Relaxed structures: GeTiO3

Hydrostatic pressure was applied to GeTiO3. The atoms and the lattice relaxed at each pressure.

GeTiO3 (P4mm), unstable to distortion according to a learned potential, relaxed in AM05 (Quantum ESPRESSO):
{"group": "P4mm", "cell": {"a": 3.721, "c": 4.574}, "sites": [["Ge", "1b", 0.5, 0.5, 0.0991], ["O", "1a", 0, 0, 0.8623], ["O", "2c", 0, 0.5, 0.3515], ["Ti", "1a", 0, 0, 0.4916]]}

GeTiO3 (P4mm), unstable to distortion according to a learned potential, relaxed in OFR2 (VASP):
{"group": "P4mm", "cell": {"a": 3.727, "c": 4.446}, "sites": [["Ge", "1b", 0.5, 0.5, 0.0914], ["O", "1a", 0, 0, 0.8733], ["O", "2c", 0, 0.5, 0.3507], ["Ti", "1a", 0, 0, 0.4899]]}

GeTiO3 (P4mm), unstable to distortion according to a learned potential, relaxed in SCAN (GPAW):
{"group": "P4mm", "cell": {"a": 3.734, "c": 4.475}, "sites": [["Ge", "1b", 0.5, 0.5, 0.0968], ["O", "1a", 0, 0, 0.8686], ["O", "2c", 0, 0.5, 0.3503], ["Ti", "1a", 0, 0, 0.49]]}

GeTiO3 (P4mm), at 4 GPa, relaxed in HSE06 (VASP):
{"group": "P4mm", "cell": {"a": 3.712, "c": 4.359}, "sites": [["Ge", "1b", 0.5, 0.5, 0.0879], ["O", "1a", 0, 0, 0.8758], ["O", "2c", 0, 0.5, 0.3518], ["Ti", "1a", 0, 0, 0.4888]]}

GeTiO3 (P4mm), at 4 GPa, relaxed in PBEsol (GPAW):
{"group": "P4mm", "cell": {"a": 3.716, "c": 4.239}, "sites": [["Ge", "1b", 0.5, 0.5, 0.0782], ["O", "1a", 0, 0, 0.89], ["O", "2c", 0, 0.5, 0.351], ["Ti", "1a", 0, 0, 0.4858]]}

GeTiO3 (P4mm), at 4 GPa, relaxed in r2SCAN (VASP):
{"group": "P4mm", "cell": {"a": 3.734, "c": 4.275}, "sites": [["Ge", "1b", 0.5, 0.5, 0.0837], ["O", "1a", 0, 0, 0.8848], ["O", "2c", 0, 0.5, 0.351], ["Ti", "1a", 0, 0, 0.4855]]}

GeTiO3 (P4mm), at 4 GPa, relaxed in AM05 (Quantum ESPRESSO):
{"group": "P4mm", "cell": {"a": 3.713, "c": 4.318}, "sites": [["Ge", "1b", 0.5, 0.5, 0.0827], ["O", "1a", 0, 0, 0.8825], ["O", "2c", 0, 0.5, 0.3516], ["Ti", "1a", 0, 0, 0.4876]]}

GeTiO3 (P4mm), at 4 GPa, relaxed in OFR2 (VASP):
{"group": "P4mm", "cell": {"a": 3.725, "c": 4.225}, "sites": [["Ge", "1b", 0.5, 0.5, 0.0787], ["O", "1a", 0, 0, 0.8898], ["O", "2c", 0, 0.5, 0.3514], ["Ti", "1a", 0, 0, 0.4847]]}

GeTiO3 (P4mm), at 4 GPa, relaxed in SCAN (GPAW):
{"group": "P4mm", "cell": {"a": 3.726, "c": 4.287}, "sites": [["Ge", "1b", 0.5, 0.5, 0.0847], ["O", "1a", 0, 0, 0.882], ["O", "2c", 0, 0.5, 0.3518], ["Ti", "1a", 0, 0, 0.4856]]}

GeTiO3 (P4mm), at 8 GPa, relaxed in HSE06 (VASP):
{"group": "P4mm", "cell": {"a": 3.711, "c": 4.17}, "sites": [["Ge", "1b", 0.5, 0.5, 0.0769], ["O", "1a", 0, 0, 0.89], ["O", "2c", 0, 0.5, 0.3527], ["Ti", "1a", 0, 0, 0.4837]]}

GeTiO3 (P4mm), at 8 GPa, relaxed in PBEsol (GPAW):
{"group": "P4mm", "cell": {"a": 3.709, "c": 4.106}, "sites": [["Ge", "1b", 0.5, 0.5, 0.0694], ["O", "1a", 0, 0, 0.9006], ["O", "2c", 0, 0.5, 0.3519], ["Ti", "1a", 0, 0, 0.4822]]}

GeTiO3 (P4mm), at 8 GPa, relaxed in r2SCAN (VASP):
{"group": "P4mm", "cell": {"a": 3.729, "c": 4.131}, "sites": [["Ge", "1b", 0.5, 0.5, 0.0752], ["O", "1a", 0, 0, 0.8958], ["O", "2c", 0, 0.5, 0.3519], ["Ti", "1a", 0, 0, 0.4813]]}

GeTiO3 (P4mm), at 8 GPa, relaxed in AM05 (Quantum ESPRESSO):
{"group": "P4mm", "cell": {"a": 3.709, "c": 4.147}, "sites": [["Ge", "1b", 0.5, 0.5, 0.072], ["O", "1a", 0, 0, 0.8957], ["O", "2c", 0, 0.5, 0.3527], ["Ti", "1a", 0, 0, 0.4831]]}

GeTiO3 (P4mm), at 8 GPa, relaxed in OFR2 (VASP):
{"group": "P4mm", "cell": {"a": 3.716, "c": 4.106}, "sites": [["Ge", "1b", 0.5, 0.5, 0.0708], ["O", "1a", 0, 0, 0.8993], ["O", "2c", 0, 0.5, 0.3521], ["Ti", "1a", 0, 0, 0.4816]]}

GeTiO3 (P4mm), at 8 GPa, relaxed in SCAN (GPAW):
{"group": "P4mm", "cell": {"a": 3.724, "c": 4.122}, "sites": [["Ge", "1b", 0.5, 0.5, 0.0759], ["O", "1a", 0, 0, 0.8949], ["O", "2c", 0, 0.5, 0.352], ["Ti", "1a", 0, 0, 0.4813]]}

GeTiO3 (P4mm), at 12 GPa, relaxed in HSE06 (VASP):
{"group": "P4mm", "cell": {"a": 3.703, "c": 4.058}, "sites": [["Ge", "1b", 0.5, 0.5, 0.0696], ["O", "1a", 0, 0, 0.8989], ["O", "2c", 0, 0.5, 0.3536], ["Ti", "1a", 0, 0, 0.4803]]}

GeTiO3 (P4mm), at 12 GPa, relaxed in PBEsol (GPAW):
{"group": "P4mm", "cell": {"a": 3.694, "c": 4.029}, "sites": [["Ge", "1b", 0.5, 0.5, 0.0633], ["O", "1a", 0, 0, 0.9074], ["O", "2c", 0, 0.5, 0.3523], ["Ti", "1a", 0, 0, 0.4806]]}

GeTiO3 (P4mm), at 12 GPa, relaxed in r2SCAN (VASP):
{"group": "P4mm", "cell": {"a": 3.716, "c": 4.045}, "sites": [["Ge", "1b", 0.5, 0.5, 0.069], ["O", "1a", 0, 0, 0.9029], ["O", "2c", 0, 0.5, 0.3525], ["Ti", "1a", 0, 0, 0.4791]]}

GeTiO3 (P4mm), at 12 GPa, relaxed in AM05 (Quantum ESPRESSO):
{"group": "P4mm", "cell": {"a": 3.697, "c": 4.049}, "sites": [["Ge", "1b", 0.5, 0.5, 0.0647], ["O", "1a", 0, 0, 0.9039], ["O", "2c", 0, 0.5, 0.3534], ["Ti", "1a", 0, 0, 0.4805]]}

GeTiO3 (P4mm), at 12 GPa, relaxed in OFR2 (VASP):
{"group": "P4mm", "cell": {"a": 3.701, "c": 4.026}, "sites": [["Ge", "1b", 0.5, 0.5, 0.0646], ["O", "1a", 0, 0, 0.9063], ["O", "2c", 0, 0.5, 0.3526], ["Ti", "1a", 0, 0, 0.48]]}

GeTiO3 (P4mm), at 12 GPa, relaxed in SCAN (GPAW):
{"group": "P4mm", "cell": {"a": 3.711, "c": 4.03}, "sites": [["Ge", "1b", 0.5, 0.5, 0.0687], ["O", "1a", 0, 0, 0.9038], ["O", "2c", 0, 0.5, 0.3522], ["Ti", "1a", 0, 0, 0.4792]]}

GeTiO3 (P4mm), at 16 GPa, relaxed in HSE06 (VASP):
{"group": "P4mm", "cell": {"a": 3.689, "c": 3.99}, "sites": [["Ge", "1b", 0.5, 0.5, 0.0643], ["O", "1a", 0, 0, 0.9049], ["O", "2c", 0, 0.5, 0.3541], ["Ti", "1a", 0, 0, 0.4786]]}

GeTiO3 (P4mm), at 16 GPa, relaxed in PBEsol (GPAW):
{"group": "P4mm", "cell": {"a": 3.675, "c": 3.978}, "sites": [["Ge", "1b", 0.5, 0.5, 0.0583], ["O", "1a", 0, 0, 0.9125], ["O", "2c", 0, 0.5, 0.3524], ["Ti", "1a", 0, 0, 0.4804]]}

GeTiO3 (P4mm), at 16 GPa, relaxed in r2SCAN (VASP):
{"group": "P4mm", "cell": {"a": 3.699, "c": 3.99}, "sites": [["Ge", "1b", 0.5, 0.5, 0.0644], ["O", "1a", 0, 0, 0.908], ["O", "2c", 0, 0.5, 0.3527], ["Ti", "1a", 0, 0, 0.4783]]}

GeTiO3 (P4mm), at 16 GPa, relaxed in AM05 (Quantum ESPRESSO):
{"group": "P4mm", "cell": {"a": 3.68, "c": 3.987}, "sites": [["Ge", "1b", 0.5, 0.5, 0.0593], ["O", "1a", 0, 0, 0.9097], ["O", "2c", 0, 0.5, 0.3537], ["Ti", "1a", 0, 0, 0.4796]]}

GeTiO3 (P4mm), at 16 GPa, relaxed in OFR2 (VASP):
{"group": "P4mm", "cell": {"a": 3.682, "c": 3.975}, "sites": [["Ge", "1b", 0.5, 0.5, 0.06], ["O", "1a", 0, 0, 0.9113], ["O", "2c", 0, 0.5, 0.3525], ["Ti", "1a", 0, 0, 0.4798]]}

GeTiO3 (P4mm), at 16 GPa, relaxed in SCAN (GPAW):
{"group": "P4mm", "cell": {"a": 3.692, "c": 3.987}, "sites": [["Ge", "1b", 0.5, 0.5, 0.065], ["O", "1a", 0, 0, 0.9075], ["O", "2c", 0, 0.5, 0.3522], ["Ti", "1a", 0, 0, 0.479]]}
